Orthorhombic TiMo2B4 from first principles

This crystal was built from TiTa2B4 (Immm) by replacing Ta by Mo.

Method
r2SCAN: meta-GGA DFT (our DFT code), gave the structure
HSE06: hybrid DFT (our DFT code), relaxed for itself
PBEsol: plane-wave DFT (our DFT code), relaxed for itself

Computing times, on virtual CPUs of a shared AMD EPYC server
Method | k-points | One run
r2SCAN (our DFT code) | 12×12×12 | 60 s on 1 CPU
PBEsol (our DFT code) | 12×12×12 | 43 s on 1 CPU
rMS-RPBEl (VASP) | 12×12×12 | not given
LAK (VASP) | 12×12×12 | not given
HSE06 (our DFT code) | 10×10×10 | 56 s on 6 CPUs
HSEsol (our DFT code) | 10×10×10 | 50 s on 6 CPUs
One run is the wall time to compute the 7-atom cell from scratch, at fixed geometry with those k-points, plus any analysis of its bands, orbitals and charges, which differs between methods.

The resistivity is only the part that phonons cause in a perfect, ordered crystal, by the Boltzmann equation with harmonic phonons and no thermal expansion. In tests, half of 74 compounds measured 1.1 to 2 times r2SCAN's value, or 1.2 to 2.1 times PBEsol's, in part from their defects. A quarter measured more, carbides often several times as much, and a few about a third less than was computed. The mean over directions is the inverse of the mean conductivity, and is near a polycrystal's value. HSE06 tends to make a metal's bands too wide and its moments too large, so a GGA is often nearer to measurement. The density of states is a broadened average over interpolated bands, and can be 20% or more from the value at the Fermi level itself.

Structure
The crystal is orthorhombic (Immm). Its primitive cell in POSCAR format:
TiMo2B4
1.0
-3.0689 0 0
0 3.1628 0
1.5345 -1.5814 -6.8592
B Ti Mo
4 1 2
Direct
0.5639 0.5639 0.1278
0.4361 0.4361 0.8722
0.1317 0.6317 0.2634
0.8683 0.3683 0.7366
0 0 0
0.3135 0.8135 0.627
0.6865 0.1865 0.373

Stability
At 0 K, r2SCAN finds no imaginary vibration in a supercell of 448 atoms.

Properties
Property | r2SCAN | HSE06 | PBEsol
Formation energy (eV/atom) | −0.757 | −0.787 | −0.789
Volume per atom (Å³) | 9.51 | 9.38 | 9.38
Resistivity from phonons at 300 K (mean over directions), in μΩ cm | 12.55 | n/a | 11.60
Bulk modulus (GPa) | n/a | n/a | 306
Density of states at E_F (states/eV per atom) | 0.35 | 0.28 | 0.36
Shear modulus (GPa) | n/a | n/a | 227

It has no band gap in r2SCAN, and the states at the Fermi level are mainly Mo d and Ti d. It has none in HSE06 or HSEsol either.